Relaxed structures: MnRuIrGa

One point defect at a time was put into MnRuIrGa: Mn vacancy; Ru-on-Ga antisite; Ir-on-Ga antisite. The perfect cell has 32 atoms. Its lattice was held, and the atoms relaxed.

A neutral Mn vacancy in MnRuIrGa (R3m), 32-atom cell, spin-polarized, relaxed in PBEsol:
{"group": "R3m", "cell": {"a": 8.429, "c": 20.635}, "sites": [["Ga", "3a", 0, 0, 0.2503], ["Ga", "3a", 0, 0, 0.7496], ["Ga", "9b", 0.0065, 0.5032, 0.7483], ["Ga", "9b", 0.1699, 0.3397, 0.5849], ["Ir", "3a", 0, 0, 0.3763], ["Ir", "3a", 0, 0, 0.8731], ["Ir", "9b", 0.0037, 0.5019, 0.3756], ["Ir", "9b", 0.1676, 0.3351, 0.208], ["Mn", "3a", 0, 0, 0.5002], ["Mn", "9b", 0.0002, 0.5001, 0.0001], ["Mn", "9b", 0.1667, 0.3335, 0.8334], ["Ru", "3a", 0, 0, 0.1268], ["Ru", "3a", 0, 0, 0.6234], ["Ru", "9b", 0.0026, 0.5013, 0.1254], ["Ru", "9b", 0.1685, 0.3369, 0.9577]]}

A neutral Ru-on-Ga antisite in MnRuIrGa (R3m), 32-atom cell, spin-polarized, relaxed in PBEsol:
{"group": "R3m", "cell": {"a": 8.429, "c": 20.635}, "sites": [["Ga", "3a", 0, 0, 0.7518], ["Ga", "9b", 0.0063, 0.5031, 0.2484], ["Ga", "9b", 0.0076, 0.5038, 0.7485], ["Ir", "3a", 0, 0, 0.386], ["Ir", "3a", 0, 0, 0.8763], ["Ir", "9b", 0.0033, 0.5016, 0.8737], ["Ir", "9b", 0.0054, 0.5027, 0.3737], ["Mn", "3a", 0, 0, 0.0034], ["Mn", "3a", 0, 0, 0.5055], ["Mn", "9b", 0.0022, 0.5011, 0.4991], ["Mn", "9b", 0.0184, 0.5092, 0.9973], ["Ru", "3a", 0, 0, 0.1286], ["Ru", "3a", 0, 0, 0.2617], ["Ru", "3a", 0, 0, 0.6275], ["Ru", "9b", 0.0018, 0.5009, 0.1236], ["Ru", "9b", 0.0111, 0.5056, 0.6222]]}

A neutral Ru-on-Ga antisite in MnRuIrGa (R3m), 32-atom cell, spin-polarized, relaxed in r2SCAN:
{"group": "R3m", "cell": {"a": 8.49, "c": 20.811}, "sites": [["Ga", "3a", 0, 0, 0.7504], ["Ga", "9b", 0.0016, 0.5008, 0.2493], ["Ga", "9b", 0.0033, 0.5016, 0.7496], ["Ir", "3a", 0, 0, 0.3799], ["Ir", "3a", 0, 0, 0.8761], ["Ir", "9b", 0.0014, 0.5007, 0.3747], ["Ir", "9b", 0.1675, 0.335, 0.2078], ["Mn", "3a", 0, 0, 0.0017], ["Mn", "3a", 0, 0, 0.5016], ["Mn", "9b", 0.0017, 0.5009, 0.4997], ["Mn", "9b", 0.005, 0.5025, 0.999], ["Ru", "3a", 0, 0, 0.127], ["Ru", "3a", 0, 0, 0.2549], ["Ru", "3a", 0, 0, 0.6245], ["Ru", "9b", 0.0015, 0.5008, 0.124], ["Ru", "9b", 0.0044, 0.5022, 0.6238]]}

A neutral Ir-on-Ga antisite in MnRuIrGa (R3m), 32-atom cell, spin-polarized, relaxed in PBEsol:
{"group": "R3m", "cell": {"a": 8.429, "c": 20.635}, "sites": [["Ga", "3a", 0, 0, 0.7525], ["Ga", "9b", 0.0084, 0.5042, 0.2484], ["Ga", "9b", 0.0085, 0.5042, 0.7479], ["Ir", "3a", 0, 0, 0.2628], ["Ir", "3a", 0, 0, 0.3874], ["Ir", "3a", 0, 0, 0.8767], ["Ir", "9b", 0.0036, 0.5018, 0.8725], ["Ir", "9b", 0.0061, 0.5031, 0.3737], ["Mn", "3a", 0, 0, 0.0036], ["Mn", "3a", 0, 0, 0.5068], ["Mn", "9b", 0.003, 0.5015, 0.4989], ["Mn", "9b", 0.0199, 0.5099, 0.9973], ["Ru", "3a", 0, 0, 0.1287], ["Ru", "3a", 0, 0, 0.6287], ["Ru", "9b", 0.0022, 0.5011, 0.1238], ["Ru", "9b", 0.0138, 0.5069, 0.6217]]}

A neutral Ir-on-Ga antisite in MnRuIrGa (R3m), 32-atom cell, spin-polarized, relaxed in r2SCAN:
{"group": "R3m", "cell": {"a": 8.49, "c": 20.811}, "sites": [["Ga", "3a", 0, 0, 0.751], ["Ga", "9b", 0.0042, 0.5021, 0.249], ["Ga", "9b", 0.0053, 0.5026, 0.7492], ["Ir", "3a", 0, 0, 0.2584], ["Ir", "3a", 0, 0, 0.3824], ["Ir", "3a", 0, 0, 0.8765], ["Ir", "9b", 0.0024, 0.5012, 0.3743], ["Ir", "9b", 0.1669, 0.3339, 0.2068], ["Mn", "3a", 0, 0, 0.0026], ["Mn", "3a", 0, 0, 0.5034], ["Mn", "9b", 0.0022, 0.5011, 0.4994], ["Mn", "9b", 0.0093, 0.5046, 0.9983], ["Ru", "3a", 0, 0, 0.1276], ["Ru", "3a", 0, 0, 0.6259], ["Ru", "9b", 0.0022, 0.5011, 0.1239], ["Ru", "9b", 0.0088, 0.5044, 0.6231]]}
